Relaxed structures from a DFT study of Br on O's site in TiO2 (I41/amd)

They can include metastable forms and reference structures, such as a clean host or a free molecule. Learned potentials proposed many of the starting structures, and made any amorphous part.

A periodic cell (BrO95Ti48, charge +6, atomic moments summing to 0.9 μB), relaxed in r2SCAN:
144
Lattice="0 -7.5551 9.58 0 7.5551 9.58 -11.3326 -7.5551 0" pbc="T T T"
O -3.812 -2.893 0.793
Ti -7.491 -4.715 1.174
O -1.913 -0.944 1.453
O -5.653 -4.742 1.597
O -7.556 -4.725 3.184
O -3.77 -4.731 3.167
O -3.775 -1.05 3.18
O -0.022 -0.985 3.206
Ti -9.403 -4.741 3.624
Ti -5.663 -4.716 3.6
Ti -9.314 -8.508 3.679
Ti -1.946 -0.989 3.741
Ti -5.726 -0.944 3.667
O -9.484 -6.616 3.987
O -5.654 -6.604 4.006
O -1.871 -2.854 4.01
O -5.676 -2.837 4.008
O -1.917 0.939 3.971
O -9.388 -8.5 5.602
O -9.429 -4.72 5.573
O -5.665 -4.722 5.582
O -1.896 -4.728 5.587
O -1.937 -0.961 5.601
O -5.689 -0.946 5.598
O -1.908 2.847 5.582
Ti -9.402 -10.404 6.002
Ti -9.447 -6.604 5.975
Ti -5.739 -6.604 5.953
Ti -5.691 -2.857 5.994
Ti -1.904 -2.9 6.017
Ti -9.422 -2.813 5.956
Ti -1.913 0.952 5.984
O -0.003 4.638 6.327
O -11.331 -10.348 6.399
O -7.567 -6.598 6.377
O -3.773 -6.597 6.375
O -7.57 -2.846 6.398
O -3.784 -2.844 6.406
O -0.013 0.914 6.352
O -3.781 0.953 6.368
O -1.815 -6.689 7.939
O -9.463 -6.639 7.949
O -1.895 0.918 7.938
O -9.441 -10.385 7.985
O -5.691 -6.598 7.973
O -5.671 -2.892 7.987
O -1.889 -2.906 7.988
O -9.495 -2.673 7.976
O -5.658 0.969 7.969
O -1.838 4.928 7.973
Ti -11.252 -13.909 8.214
Ti -3.837 -6.615 8.206
Ti -11.326 -3.093 8.246
Ti -11.322 -10.301 8.307
Ti -0.008 0.862 8.293
Ti -3.785 0.953 8.335
Ti -7.534 -10.384 8.398
Ti -7.588 -6.601 8.388
Ti -7.568 -2.822 8.386
Ti -3.793 -2.821 8.351
Ti -7.537 0.94 8.391
O -0.025 2.758 8.706
O -11.287 -12.221 8.85
O -7.575 -8.493 8.789
O -7.653 -4.71 8.769
O -3.777 -0.957 8.76
O -7.491 -0.94 8.789
O -0.034 -0.943 8.8
O -3.703 2.857 8.751
O -3.82 -8.41 8.907
O -3.784 -4.825 8.89
O -11.215 -14.632 10.018
O -0.018 4.774 10.175
O -11.319 -6.56 10.346
O -3.771 0.95 10.326
O -7.554 -10.384 10.376
O -11.309 -10.291 10.427
O -7.592 -6.592 10.36
O -7.502 -2.831 10.355
O -3.757 -2.782 10.374
O -7.56 0.937 10.367
Br -1.939 -6.677 10.643
Ti -7.636 -8.481 10.749
Ti -7.634 -4.702 10.748
Ti -11.16 -12 10.824
Ti -4.011 -8.718 10.826
O -3.699 -6.626 10.841
Ti -3.967 -4.523 10.815
Ti -7.447 -0.938 10.761
Ti -3.756 -0.888 10.765
Ti -0.009 -0.821 10.838
Ti -3.77 2.775 10.775
Ti -0.016 2.823 10.797
O -1.867 -4.797 11
Ti -11.117 -1.148 10.98
O -9.413 -12.314 11.163
O -9.46 -8.471 11.185
O -5.743 -8.463 11.194
O -5.717 -4.741 11.172
O -9.472 -4.63 11.17
O -9.344 -1.067 11.233
O -5.625 -0.937 11.193
O -1.885 -0.899 11.174
O -1.884 2.875 11.163
O -0.035 -4.701 12.709
O -3.745 -4.624 12.735
O -0.003 2.846 12.729
O -7.568 -8.501 12.783
O -7.562 -4.715 12.762
O -7.505 -0.912 12.796
O -3.756 -0.926 12.759
O -0.003 -0.891 12.767
Ti -9.439 -8.505 13.179
Ti -9.439 -4.705 13.185
Ti -5.709 -4.717 13.217
Ti -5.618 -0.949 13.204
Ti -1.894 -0.92 13.156
Ti -1.904 2.832 13.156
Ti -1.899 -4.677 13.288
O -9.465 -10.39 13.563
O -9.426 -6.595 13.553
O -5.619 -6.605 13.576
O -9.439 -2.828 13.595
O -5.653 -2.829 13.588
O -1.865 -2.806 13.568
O -1.877 0.96 13.569
O -9.449 -8.497 15.14
O -9.432 -4.711 15.161
O -5.662 -4.713 15.16
O -5.637 -0.942 15.175
O -1.874 -0.923 15.152
Ti -9.364 -6.614 15.498
Ti -1.844 0.946 15.535
Ti -5.663 -6.598 15.562
Ti -5.668 -2.819 15.577
Ti -1.89 -2.754 15.563
O -11.296 -6.536 15.893
O -7.538 -6.588 15.961
O -7.535 -2.842 15.986
O -3.755 -2.84 15.992
O -9.437 -6.707 17.518
O -5.639 -2.798 17.574
Ti -3.758 -2.833 17.932
O -7.558 -4.723 18.363

A periodic cell (BrO47Ti24, charge +1), relaxed in r2SCAN:
72
Lattice="0 0 9.58 -7.5551 7.5551 0 -9.4438 -1.8888 4.79" pbc="T T T"
Ti -3.761 2.842 1.179
Ti -7.551 6.15 1.322
O -5.65 2.788 1.593
O -9.463 6.433 1.615
O -3.77 2.757 3.17
O -7.545 2.853 3.163
O -7.553 6.385 3.23
O -11.356 6.726 3.181
Ti -9.451 2.838 3.507
Ti -9.484 6.606 3.549
Ti -5.687 -0.942 3.583
Ti -5.65 2.819 3.583
O -5.702 0.936 4.01
O -1.771 0.983 3.953
O -13.182 4.731 3.984
O -5.58 4.68 4.002
O -9.558 4.776 3.967
O -9.441 0.986 4.102
O -13.223 2.835 5.549
O -9.383 3.062 5.517
O -5.8 -0.952 5.577
O -5.647 2.826 5.584
O -9.469 6.694 5.552
Ti -1.902 1.031 5.947
Br -9.422 -0.946 6.039
Ti -5.669 0.929 5.983
Ti -13.235 4.715 5.969
Ti -5.644 4.676 5.975
Ti -9.478 4.907 5.986
Ti -9.449 1.406 6.095
O -3.78 0.951 6.372
O -7.539 1.139 6.408
O -11.338 1.176 6.404
O -15.108 4.48 6.404
O -11.355 4.777 6.384
O -7.555 4.795 6.371
O -1.874 0.972 7.949
O -5.644 0.825 7.973
O -9.442 1.162 8.017
O -9.451 4.697 7.95
O -5.66 4.731 7.965
O -13.224 4.786 7.963
Ti -7.523 0.943 8.34
Ti -7.546 4.699 8.296
Ti -3.763 0.941 8.368
Ti -11.347 0.971 8.375
Ti -15.089 4.685 8.375
Ti -11.342 4.734 8.375
O -7.657 -0.988 8.742
O -7.434 2.78 8.755
O -3.811 2.821 8.773
O -11.404 2.87 8.793
O -11.285 6.616 8.798
O -7.562 6.566 8.881
O -7.554 0.867 10.34
O -7.644 4.496 10.303
O -11.376 0.973 10.354
O -3.661 0.955 10.367
O -15.088 4.695 10.354
O -11.36 4.733 10.376
Ti -7.54 -1.025 10.733
Ti -7.522 2.654 10.777
Ti -11.356 2.883 10.763
Ti -11.336 6.629 10.77
O -9.445 -0.948 11.178
O -5.672 -0.947 11.16
O -13.224 2.84 11.179
O -9.45 2.76 11.162
O -7.567 -0.97 12.74
O -11.337 2.821 12.754
Ti -9.444 -0.968 13.097
Ti -13.221 2.832 13.167

A periodic cell (BrO95Ti48, charge +5), relaxed in r2SCAN:
144
Lattice="0 -7.5551 9.58 0 7.5551 9.58 -11.3326 -7.5551 0" pbc="T T T"
O -3.766 -2.834 0.814
Br -9.575 -6.572 1.2
Ti -7.394 -4.538 1.23
O -5.639 -4.806 1.6
O -1.888 -0.869 1.613
O -11.3 -8.519 3.205
O -3.792 -4.702 3.198
O -7.579 -4.598 3.182
O -3.774 -0.94 3.195
Ti -5.654 -4.718 3.65
Ti -5.667 -0.946 3.599
Ti -9.412 -8.538 3.717
Ti -9.417 -4.676 3.729
Ti -1.929 -0.924 3.652
O -9.369 -6.607 4.032
O -5.718 -6.611 3.998
O -5.654 -2.824 4.005
O -1.876 -2.833 3.987
O -1.857 0.952 4.006
O -9.421 -8.519 5.609
O -9.433 -4.692 5.609
O -5.689 -4.714 5.587
O -1.896 -4.731 5.566
O -5.666 -0.947 5.583
O -1.921 -0.946 5.596
O -1.921 2.845 5.613
Ti -9.441 -10.465 5.988
Ti -9.422 -6.618 5.988
Ti -5.685 -6.613 5.982
Ti -1.918 -2.866 5.962
Ti -9.439 -2.768 6.019
Ti -5.652 -2.813 5.992
Ti -5.607 0.938 5.961
Ti -1.897 0.944 5.991
O -0.003 -2.757 6.329
O -11.326 -6.579 6.351
O -7.562 -6.611 6.386
O -3.82 -6.585 6.367
O -7.561 -2.814 6.413
O -3.773 -2.837 6.399
O -3.773 0.945 6.379
O -0.008 4.736 6.43
O -1.934 -6.695 7.898
O -9.495 -10.57 7.982
O -9.444 -6.567 7.959
O -5.683 -6.622 7.974
O -1.845 -2.964 7.977
O -5.664 -2.789 7.984
O -9.451 -2.721 8.002
O -5.653 0.927 7.974
O -1.884 0.999 7.956
O -1.893 4.784 8.002
Ti -0.009 -2.561 8.243
Ti -7.536 0.938 8.217
Ti 0.001 1.059 8.28
Ti -0.016 4.698 8.341
Ti -7.571 -10.39 8.354
Ti -7.56 -6.61 8.35
Ti -3.804 -6.612 8.388
Ti -7.545 -2.835 8.36
Ti -3.773 -2.841 8.388
Ti -3.769 0.945 8.389
O -11.322 -8.402 8.669
O -7.627 -8.522 8.755
O -3.834 -8.5 8.804
O -11.305 -4.681 8.778
O -7.572 -4.703 8.768
O -3.795 -4.73 8.792
O -3.691 -0.952 8.766
O -3.77 2.838 8.795
O -7.537 -0.859 8.893
O -0.017 6.653 8.998
O -0.146 -5.503 9.486
O -11.323 -10.303 10.214
O -7.549 -6.614 10.338
O -0.018 0.925 10.317
O -7.514 -10.339 10.371
O -3.743 -6.6 10.371
O -7.519 -2.885 10.38
O -3.854 -2.828 10.357
O -3.76 0.934 10.354
O -0.084 4.588 10.439
Ti -3.733 -0.95 10.747
Ti -3.817 -8.493 10.771
Ti -11.327 -8.434 10.808
Ti -7.553 -8.45 10.772
Ti -7.559 -4.773 10.774
Ti -3.848 -4.725 10.77
Ti -7.414 -1.129 10.822
O -7.781 0.945 10.829
Ti -3.731 2.821 10.763
Ti -0.185 -4.388 10.923
Ti 0 2.706 10.855
Ti -0.128 6.266 10.907
O -9.442 -12.242 11.023
O -9.451 -0.979 11.076
O -9.445 -8.503 11.154
O -5.667 -8.467 11.181
O -5.683 -4.752 11.195
O -9.446 -4.748 11.17
O -1.882 -0.991 11.163
O -5.648 -0.86 11.177
O -1.893 2.775 11.194
O -1.966 -4.571 11.255
O -7.558 -8.513 12.744
O -0.003 -0.924 12.722
O -11.303 -12.281 12.772
O -3.805 -4.756 12.803
O -7.564 -4.72 12.757
O -7.567 -1.062 12.774
O -3.782 -0.974 12.756
O -0.004 2.778 12.772
Ti -9.427 -8.494 13.145
Ti -9.429 -4.743 13.153
Ti -5.688 -4.719 13.2
Ti -1.969 -4.72 13.249
Ti -1.915 -0.961 13.17
Ti -5.645 -0.946 13.219
Ti -1.921 2.833 13.178
O -9.434 -6.621 13.537
O -1.933 0.929 13.543
O -9.492 -10.364 13.586
O -5.682 -6.617 13.586
O -9.466 -2.859 13.581
O -5.657 -2.84 13.593
O -1.863 -2.836 13.596
O -9.443 -8.492 15.145
O -9.446 -4.744 15.147
O -1.924 -0.954 15.145
O -5.688 -4.724 15.174
O -5.672 -0.95 15.167
Ti -9.476 -6.616 15.522
Ti -1.986 0.933 15.501
Ti -5.662 -2.848 15.577
Ti -1.928 -2.816 15.585
O -7.547 -6.619 15.944
O -0.041 0.923 15.874
O -7.573 -2.835 15.993
O -3.793 -2.833 15.996
O -9.478 -6.625 17.456
O -5.695 -2.872 17.576
Ti -0.067 0.757 17.77
Ti -3.8 -2.831 17.989
O -7.531 -4.817 18.464

A periodic cell (BrO47Ti24, charge +5), relaxed in r2SCAN:
72
Lattice="0 0 9.58 -7.5551 7.5551 0 -9.4438 -1.8888 4.79" pbc="T T T"
Ti -3.899 2.83 1.184
Ti -7.719 6.245 1.331
O -5.732 2.772 1.624
O -9.445 6.705 1.564
O -11.32 6.65 3.136
O -7.634 2.652 3.191
O -3.833 2.8 3.2
O -7.53 6.528 3.181
Ti -5.636 -0.985 3.531
Ti -9.483 3.08 3.523
Ti -5.731 2.756 3.604
Ti -9.48 6.74 3.582
O -1.843 1.007 3.941
O -9.44 4.807 3.918
O -5.692 0.888 3.994
O -13.125 4.704 3.97
O -5.702 4.652 3.993
O -9.445 0.365 4.472
O -9.352 2.924 5.499
O -9.504 6.651 5.53
O -5.591 -0.989 5.572
O -13.374 2.835 5.582
O -5.802 2.769 5.601
Br -8.124 -1.014 5.702
Ti -1.904 1.018 5.91
Ti -13.02 4.656 5.948
Ti -5.518 0.912 5.957
Ti -5.647 4.63 5.994
Ti -9.377 4.86 6.024
Ti -9.668 1.274 6.098
O -7.596 0.601 6.33
O -3.762 0.97 6.342
O -15.09 4.906 6.318
O -11.43 1.077 6.394
O -11.252 4.626 6.381
O -7.537 4.769 6.412
O -1.917 0.943 7.891
O -9.447 1.007 7.95
O -5.711 0.965 7.905
O -13.218 4.659 7.916
O -5.681 4.749 7.985
O -9.414 4.837 7.977
Ti -11.445 1.024 8.404
Ti -3.822 0.971 8.383
Ti -7.526 4.595 8.374
Ti -11.324 4.746 8.405
Ti -7.576 0.874 8.462
Ti -15.054 4.629 8.464
O -7.549 -0.997 8.724
O -7.561 2.796 8.745
O -3.816 2.836 8.789
O -11.32 2.864 8.794
O -11.375 6.63 8.752
O -7.532 6.723 9.038
O -7.617 0.869 10.349
O -3.785 0.961 10.337
O -15.043 4.659 10.349
O -11.354 0.975 10.354
O -7.55 4.568 10.398
O -11.334 4.742 10.366
Ti -7.488 -1.038 10.742
Ti -11.36 6.641 10.721
Ti -7.6 2.675 10.829
Ti -11.353 2.864 10.781
O -9.46 -1.022 11.041
O -5.644 -0.919 11.12
O -13.23 2.791 11.191
O -9.468 2.882 11.165
O -7.542 -1.046 12.63
O -11.315 2.729 12.792
Ti -9.526 -1.116 12.899
Ti -13.235 2.817 13.166

A periodic cell (BrO47Ti24, charge +4, atomic moments summing to 0.9 μB), relaxed in r2SCAN:
72
Lattice="0 0 9.58 -7.5551 7.5551 0 -9.4438 -1.8888 4.79" pbc="T T T"
Br -1.25 1.076 1.073
Ti -3.941 2.869 1.192
Ti -7.391 6.227 1.379
O -5.709 2.866 1.635
O -9.397 6.517 1.615
O -7.553 2.796 3.209
O -3.752 2.848 3.16
O -11.305 6.637 3.195
O -7.514 6.519 3.252
Ti -5.635 -0.989 3.633
Ti -9.452 2.937 3.603
Ti -5.65 2.79 3.659
Ti -9.435 6.647 3.66
O -5.633 0.919 4.01
O -1.849 0.975 3.971
O -13.161 4.707 4.036
O -9.444 4.754 4.018
O -5.596 4.678 4.052
O -9.343 0.967 4.17
O -5.664 -0.981 5.597
O -13.12 2.818 5.624
O -5.672 2.791 5.621
O -9.433 2.98 5.647
O -9.391 6.67 5.601
Ti -5.608 0.897 5.982
Ti -1.913 0.998 5.997
Ti -13.127 4.709 6.034
Ti -5.627 4.674 6.024
Ti -9.26 1.292 6.126
Ti -9.399 4.875 6.079
O -11.308 0.876 6.32
O -7.531 0.821 6.396
O -3.774 0.911 6.384
O -7.518 4.657 6.405
O -15.03 4.594 6.462
O -11.269 4.761 6.451
O -1.888 1.038 7.907
O -5.658 0.884 7.974
O -9.444 1.007 7.997
O -13.157 4.744 8.03
O -5.673 4.801 8.042
O -9.357 4.871 8.03
Ti -7.507 4.443 8.335
Ti -7.507 0.781 8.403
Ti -3.791 0.953 8.388
Ti -15.016 4.639 8.445
Ti -11.277 4.769 8.429
Ti -11.356 1.009 8.495
O -7.536 2.714 8.737
O -7.56 -1.02 8.8
O -3.842 2.834 8.805
O -11.266 2.876 8.813
O -11.272 6.642 8.831
O -7.526 7.219 9.388
O -7.555 4.579 10.296
O -7.499 0.879 10.371
O -11.383 0.975 10.379
O -3.863 0.951 10.407
O -15.115 4.672 10.416
O -11.286 4.737 10.422
Ti -7.515 -1.042 10.787
Ti -7.589 2.672 10.845
Ti -11.342 2.888 10.817
Ti -11.406 6.62 10.802
O -9.419 -0.881 11.138
O -5.656 -1.016 11.195
O -13.206 2.834 11.233
O -9.44 2.805 11.224
O -7.533 -0.954 12.749
O -11.308 2.794 12.801
Ti -9.389 -0.728 13.008
Ti -13.2 2.837 13.209

A periodic cell (BrO95Ti48, charge +7), relaxed in r2SCAN:
144
Lattice="0 -7.5551 9.58 0 7.5551 9.58 -11.3326 -7.5551 0" pbc="T T T"
O -3.76 -2.832 0.817
Ti -7.357 -4.497 1.2
Br -9.514 -6.587 1.509
O -5.625 -4.797 1.583
O -1.917 -0.86 1.608
O -11.304 -8.571 3.175
O -9.432 -6.606 3.209
O -3.786 -4.705 3.198
O -7.563 -4.596 3.156
O -3.778 -0.932 3.209
Ti -5.636 -4.72 3.647
Ti -5.662 -0.949 3.629
Ti -9.403 -8.725 3.655
Ti -9.408 -4.484 3.662
Ti -1.94 -0.926 3.662
O -5.739 -6.61 3.987
O -5.658 -2.823 4.012
O -1.878 -2.834 3.995
O -1.82 0.953 4.001
O -9.417 -8.358 5.442
O -9.419 -4.841 5.457
O -5.654 -4.722 5.579
O -1.858 -4.723 5.583
O -5.695 -0.951 5.609
O -1.931 -0.937 5.595
O -1.936 2.843 5.606
Ti -9.441 -10.486 6.038
Ti -5.663 -6.613 5.967
Ti -1.908 -2.857 5.962
Ti -5.631 -2.822 5.99
Ti -5.601 0.944 5.966
Ti -1.905 0.95 5.977
Ti -9.432 -2.743 6.069
Ti -9.427 -6.603 6.201
O -11.313 -10.222 6.332
O -7.544 -6.61 6.404
O -3.8 -6.589 6.37
O -11.322 -2.904 6.423
O -7.562 -2.905 6.406
O -3.76 -2.831 6.397
O -3.777 0.944 6.386
O -0.004 0.978 6.38
O -1.933 -6.689 7.929
O -9.486 -10.556 7.981
O -9.441 -6.577 8.014
O -5.657 -6.621 7.974
O -1.829 -2.974 7.981
O -5.652 -2.804 7.984
O -9.442 -2.713 8
O -5.645 0.937 7.999
O -1.899 1.006 7.965
O -1.878 4.798 8.002
Ti -7.513 0.943 8.249
Ti -7.55 -10.361 8.344
Ti -7.515 -2.868 8.347
Ti -0.01 -2.561 8.257
Ti -0.083 1.057 8.323
Ti -0.018 4.681 8.346
Ti -7.473 -6.614 8.377
Ti -3.78 -6.609 8.407
Ti -3.756 -2.844 8.394
Ti -3.787 0.947 8.405
O -11.325 -8.402 8.692
O -7.605 -8.507 8.774
O -3.832 -8.5 8.813
O -11.292 -4.686 8.787
O -7.558 -4.715 8.784
O -3.792 -4.729 8.798
O -3.68 -0.953 8.768
O -3.757 2.845 8.797
O -7.479 -0.892 8.873
O -0.017 6.656 9.009
O -0.052 -5.423 9.426
O -11.285 -10.285 10.238
O -0.046 0.931 10.329
O -7.562 -10.32 10.381
O -7.505 -6.614 10.354
O -3.791 -6.601 10.379
O -7.583 -2.902 10.387
O -3.826 -2.829 10.358
O -3.745 0.934 10.361
O -0.042 4.581 10.435
O -7.849 0.949 10.637
Ti -3.705 -0.949 10.744
Ti -3.841 -8.493 10.774
Ti -11.326 -8.424 10.828
Ti -7.546 -8.437 10.8
Ti -7.555 -4.786 10.801
Ti -3.867 -4.721 10.772
Ti -7.364 -1.167 10.774
Ti -3.711 2.832 10.76
Ti -0.224 -4.374 10.896
Ti 0.001 2.711 10.875
Ti -0.19 6.26 10.883
O -9.436 -12.295 11.103
O -9.455 -0.903 11.078
O -5.678 -8.501 11.206
O -9.44 -8.444 11.193
O -9.441 -4.806 11.207
O -5.693 -4.713 11.213
O -1.977 -4.625 11.231
O -1.866 -0.997 11.182
O -5.626 -0.882 11.157
O -1.88 2.795 11.206
O -7.566 -1.052 12.725
O -11.313 -12.214 12.75
O -11.328 -8.455 12.75
O -7.561 -8.474 12.773
O -11.329 -4.787 12.792
O -7.565 -4.756 12.783
O -3.804 -4.748 12.806
O -3.778 -0.958 12.76
Ti -9.425 -8.422 13.155
Ti -9.426 -4.805 13.164
Ti -5.679 -4.715 13.222
Ti -1.971 -4.712 13.249
Ti -1.908 -0.956 13.188
Ti -5.627 -0.947 13.21
Ti -1.918 2.834 13.193
O -9.474 -10.296 13.601
O -9.436 -6.617 13.643
O -5.661 -6.612 13.609
O -9.452 -2.922 13.588
O -5.671 -2.835 13.594
O -1.876 -2.83 13.596
O -1.94 0.936 13.566
O -9.435 -8.499 15.213
O -9.443 -4.73 15.212
O -5.705 -4.711 15.195
O -1.868 -0.952 15.162
O -5.646 -0.94 15.154
Ti -1.978 0.939 15.512
Ti -9.463 -6.618 15.631
Ti -5.648 -2.834 15.577
Ti -1.919 -2.815 15.584
O -0.017 0.944 15.926
O -7.548 -6.601 15.984
O -3.782 -2.822 15.995
O -7.58 -2.741 15.986
O -9.454 -6.666 17.578
O -5.688 -2.862 17.573
Ti -0.082 0.773 17.803
Ti -3.79 -2.825 17.989
O -7.506 -4.779 18.451

A periodic cell (BrO47Ti24, charge +7), relaxed in r2SCAN:
72
Lattice="0 0 9.58 -7.5551 7.5551 0 -9.4438 -1.8888 4.79" pbc="T T T"
Ti -3.781 2.836 1.165
Ti -7.506 6.28 1.171
O -5.651 2.778 1.593
O -9.329 6.671 1.626
O -7.562 2.649 3.155
O -3.8 2.774 3.189
O -11.327 6.666 3.165
O -7.528 6.673 3.355
Ti -9.456 2.767 3.49
Ti -5.636 -1.005 3.594
Ti -5.698 2.712 3.591
Ti -9.587 6.385 3.551
O -1.569 0.945 3.777
O -9.381 4.639 3.898
O -5.649 0.885 3.999
O -5.69 4.624 3.962
O -13.137 4.699 3.981
O -9.439 0.776 4.173
O -9.512 6.671 5.454
O -5.716 -0.986 5.558
O -13.219 2.819 5.582
O -5.74 2.795 5.591
O -9.384 2.95 5.568
Ti -5.682 0.87 5.938
Ti -13.176 4.693 5.949
Ti -1.978 0.986 6.04
Ti -9.448 1.254 5.965
Ti -5.622 4.642 5.99
Ti -9.446 4.856 6.017
O -3.806 0.933 6.349
O -11.259 0.933 6.436
O -7.627 0.853 6.427
O -15.141 4.736 6.439
O -11.303 4.748 6.372
O -7.522 4.859 6.373
Br -9.423 -0.954 7.858
O -1.883 0.947 7.911
O -9.402 4.851 7.937
O -5.632 0.875 7.96
O -13.155 4.748 7.971
O -5.649 4.754 7.96
O -9.432 0.868 8.141
Ti -7.503 4.778 8.269
Ti -3.767 0.981 8.39
Ti -11.504 1.165 8.391
Ti -7.375 1.161 8.351
Ti -14.899 4.473 8.384
Ti -11.263 4.814 8.383
O -7.84 -0.959 8.568
O -7.581 2.906 8.704
O -3.788 2.833 8.774
O -11.266 2.905 8.758
O -11.293 6.644 8.783
O -7.515 6.741 8.951
O -7.445 0.862 10.245
O -11.418 0.907 10.283
O -3.702 0.957 10.349
O -14.989 4.737 10.274
O -7.537 4.585 10.377
O -11.229 4.733 10.376
Ti -11.277 6.656 10.726
Ti -7.424 -1.015 10.827
Ti -7.513 2.677 10.812
Ti -11.329 2.885 10.779
O -5.597 -0.958 11.136
O -9.42 -0.94 11.109
O -9.429 2.705 11.163
O -13.2 2.827 11.163
O -7.52 -0.999 12.703
O -11.306 2.753 12.752
Ti -9.424 -0.952 12.938
Ti -13.2 2.821 13.158

A periodic cell (BrO95Ti48, charge +7), relaxed in r2SCAN:
144
Lattice="0 -7.5551 9.58 0 7.5551 9.58 -11.3326 -7.5551 0" pbc="T T T"
O -3.706 -2.824 0.789
Ti -7.521 -4.739 1.153
O -5.673 -4.699 1.58
O -1.806 -0.898 1.67
Br -0.002 0.941 3.084
O -7.518 -4.769 3.191
O -3.761 -4.7 3.16
O -3.821 -0.901 3.191
O -0.004 -0.86 3.399
Ti -9.25 -8.707 3.625
Ti -5.593 -4.715 3.6
Ti -9.248 -4.52 3.624
Ti -2.091 -1.152 3.624
O -9.739 -6.613 3.797
O -1.598 0.941 3.797
O -5.627 -6.614 3.982
O -1.838 -2.891 3.965
O -5.667 -2.837 3.989
O -9.347 -8.456 5.516
O -9.347 -4.766 5.516
O -1.989 -0.906 5.516
O -1.99 2.784 5.515
O -5.649 -4.722 5.567
O -1.884 -4.719 5.573
O -5.689 -0.952 5.567
Ti -9.415 -10.443 6.025
Ti -5.67 -6.612 5.954
Ti -1.918 -2.876 6.022
Ti -9.416 -2.799 6.022
Ti -5.667 -2.836 5.975
Ti -9.391 -6.617 6.115
Ti -1.946 0.944 6.115
O -0.002 0.943 6.348
O -7.533 -6.611 6.38
O -3.79 -6.608 6.391
O -7.559 -2.853 6.394
O -3.776 -2.82 6.394
O -0.002 -2.728 6.367
O -3.804 0.938 6.379
O -0.001 4.613 6.369
O -9.461 -10.487 7.963
O -9.432 -6.615 7.964
O -5.656 -6.611 7.974
O -1.895 -6.617 7.953
O -1.874 -2.927 7.964
O -5.667 -2.836 7.982
O -9.461 -2.748 7.964
O -5.68 0.937 7.975
O -1.904 0.945 7.964
O -1.877 4.811 7.964
Ti 0 -2.727 8.281
Ti -0.002 0.945 8.293
Ti -0.004 4.618 8.281
Ti -7.534 -10.388 8.386
Ti -7.478 -6.611 8.408
Ti -3.782 -6.612 8.388
Ti -7.535 -2.837 8.386
Ti -3.801 -2.835 8.386
Ti -7.553 0.94 8.388
Ti -3.859 0.939 8.408
O -11.331 -4.734 8.718
O -0.006 -0.935 8.714
O -7.577 -8.51 8.77
O -3.801 -8.495 8.793
O -7.579 -4.716 8.771
O -3.796 -4.73 8.794
O -3.755 -0.957 8.771
O -7.539 -0.943 8.795
O -3.761 2.838 8.77
O -0.003 -4.893 8.967
O -0.002 6.763 8.963
O -11.33 -10.278 10.338
O -0.005 0.941 10.28
O -0.004 4.605 10.343
O -7.634 -10.403 10.369
O -7.518 -6.614 10.353
O -3.728 -6.614 10.379
O -7.631 -2.825 10.375
O -3.71 -2.849 10.374
O -7.612 0.941 10.378
O -3.819 0.94 10.353
Ti -7.561 -8.514 10.742
Ti -3.819 -8.49 10.734
Ti -7.557 -4.72 10.744
Ti -3.816 -4.732 10.738
Ti -0.002 -4.427 10.727
Ti -3.782 -0.955 10.743
Ti -7.522 -0.942 10.738
Ti -3.779 2.84 10.741
Ti -0.003 6.309 10.729
Ti -0.007 -0.846 10.796
Ti -0.001 2.728 10.797
O -9.533 -12.33 11.249
O -5.666 -8.529 11.16
O -9.455 -8.445 11.164
O -9.454 -4.783 11.165
O -1.805 -4.772 11.249
O -5.665 -4.701 11.163
O -5.674 -0.971 11.162
O -9.535 -0.898 11.25
O -1.884 -0.896 11.163
O -1.884 2.773 11.164
O -7.577 -8.529 12.741
O -7.577 -4.699 12.742
O -3.761 -0.974 12.741
O -0.005 -0.867 12.737
O -0.002 2.752 12.74
O -3.819 -4.77 12.772
O -7.518 -0.905 12.773
O -0.002 -4.812 12.977
Ti -9.447 -8.44 13.13
Ti -9.449 -4.786 13.137
Ti -1.891 -0.887 13.137
Ti -1.893 2.768 13.131
Ti -5.746 -8.505 13.181
Ti -5.745 -4.72 13.182
Ti -2.088 -4.52 13.204
Ti -5.592 -0.943 13.186
O -9.503 -10.336 13.544
O -9.502 -2.892 13.546
O -1.835 -2.781 13.546
O -9.396 -6.614 13.582
O -5.711 -6.615 13.564
O -5.668 -2.837 13.576
O -1.943 0.941 13.582
O -5.69 -4.722 15.149
O -5.644 -0.948 15.149
O -9.45 -8.51 15.153
O -9.448 -4.721 15.153
O -1.888 -0.952 15.152
Ti -5.667 -6.615 15.531
Ti -9.365 -6.626 15.562
Ti -5.669 -2.836 15.552
Ti -1.923 -2.787 15.605
Ti -1.971 0.951 15.562
O -0.002 0.942 15.907
O -7.545 -6.617 15.971
O -3.778 -2.855 15.969
O -7.559 -2.816 15.969
O -9.441 -6.618 17.532
O -5.669 -2.836 17.567
Ti -0.001 0.938 17.727
Ti -3.804 -2.839 17.966
O -7.536 -4.733 18.372
